Relaxed structures: HgZn4S4Se

Films of HgZn4S4Se with (100) faces were cut to different thicknesses. Each has the bulk's composition, and bare surfaces. Indices refer to the conventional cell of the ordered crystal (Imm2). On the tetragonal axes of the simpler crystal in which S and Se aren't told apart, (100) is of the type {100}. The in-plane lattice was held at the bulk's, and all atoms relaxed.

The (100) surface of HgZn4S4Se (Imm2), 3.9 Å film, relaxed in r2SCAN (VASP):
20
Lattice="27.9696 0 0 0 3.9075 0 0 0 14.9441" pbc="T T F"
S 4.689 0 6.128
Se 21.033 0 6.134
S 15.563 0 6.312
S 9.859 0 6.559
S 26.775 0 6.629
Zn 5.503 1.954 7.008
Zn 22.09 1.954 6.996
Zn 10.85 1.954 7.193
Hg 16.748 1.954 7.291
Zn 27.715 1.954 7.336
Zn 13.73 0 7.609
Hg 2.764 0 7.653
Zn 24.835 0 7.751
Zn 8.105 0 7.949
Zn 19.487 0 7.936
S 12.79 1.954 8.315
S 23.844 1.954 8.385
S 1.579 1.954 8.632
Se 7.048 1.954 8.81
S 18.674 1.954 8.816

The (100) surface of HgZn4S4Se (Imm2), 3.9 Å film, relaxed in PBEsol (VASP):
20
Lattice="27.7773 0 0 0 3.8885 0 0 0 14.9441" pbc="T T F"
S 4.668 0 6.11
Se 20.886 0 6.123
S 15.461 0 6.356
S 9.791 0 6.545
S 26.576 0 6.586
Zn 5.47 1.944 7.009
Zn 21.944 1.944 6.996
Zn 10.773 1.944 7.204
Hg 16.632 1.944 7.333
Zn 27.518 1.944 7.3
Hg 2.744 0 7.611
Zn 13.629 0 7.644
Zn 24.662 0 7.741
Zn 8.055 0 7.949
Zn 19.359 0 7.935
S 12.687 1.944 8.358
S 23.68 1.944 8.399
S 1.572 1.944 8.588
Se 6.998 1.944 8.821
S 18.557 1.944 8.834

The (100) surface of HgZn4S4Se (Imm2), 5.8 Å film, relaxed in r2SCAN (VASP):
30
Lattice="27.9696 0 0 0 3.9075 0 0 0 16.8882" pbc="T T F"
S 4.368 0 6.233
Se 21.111 0 6.3
S 9.884 0 6.442
S 15.139 0 6.38
S 26.561 0 6.431
Zn 5.392 1.954 6.785
Zn 10.945 1.954 6.913
Hg 16.567 1.954 6.861
Zn 22.303 1.954 6.906
Zn 27.62 1.954 6.908
Hg 3.068 0 8.444
Zn 8.667 0 8.444
Zn 14.026 0 8.444
Zn 19.887 0 8.444
Zn 25.363 0 8.444
S 1.355 1.954 8.444
Se 7.154 1.954 8.444
S 12.666 1.954 8.444
S 18.537 1.954 8.444
S 24.005 1.954 8.444
Zn 10.945 1.954 9.976
Hg 16.567 1.954 10.027
Zn 22.303 1.954 9.982
Zn 27.62 1.954 9.98
Zn 5.392 1.954 10.103
S 9.884 0 10.447
S 15.139 0 10.508
S 26.561 0 10.457
Se 21.111 0 10.589
S 4.368 0 10.655

The (100) surface of HgZn4S4Se (Imm2), 5.8 Å film, relaxed in PBEsol (VASP):
30
Lattice="27.7773 0 0 0 3.8885 0 0 0 16.8882" pbc="T T F"
S 4.332 0 6.243
Se 20.955 0 6.299
S 9.806 0 6.434
S 15.029 0 6.383
S 26.379 0 6.43
Zn 5.355 1.944 6.807
Zn 10.862 1.944 6.927
Hg 16.441 1.944 6.885
Zn 22.145 1.944 6.924
Zn 27.436 1.944 6.922
Hg 3.055 0 8.444
Zn 8.626 0 8.444
Zn 13.932 0 8.444
Zn 19.754 0 8.444
Zn 25.201 0 8.444
S 1.366 1.944 8.444
Se 7.124 1.944 8.444
S 12.583 1.944 8.444
S 18.406 1.944 8.444
S 23.853 1.944 8.444
Zn 10.862 1.944 9.961
Hg 16.441 1.944 10.003
Zn 22.145 1.944 9.964
Zn 27.436 1.944 9.966
Zn 5.355 1.944 10.081
S 9.806 0 10.454
S 15.029 0 10.505
S 26.379 0 10.458
S 4.332 0 10.646
Se 20.955 0 10.589
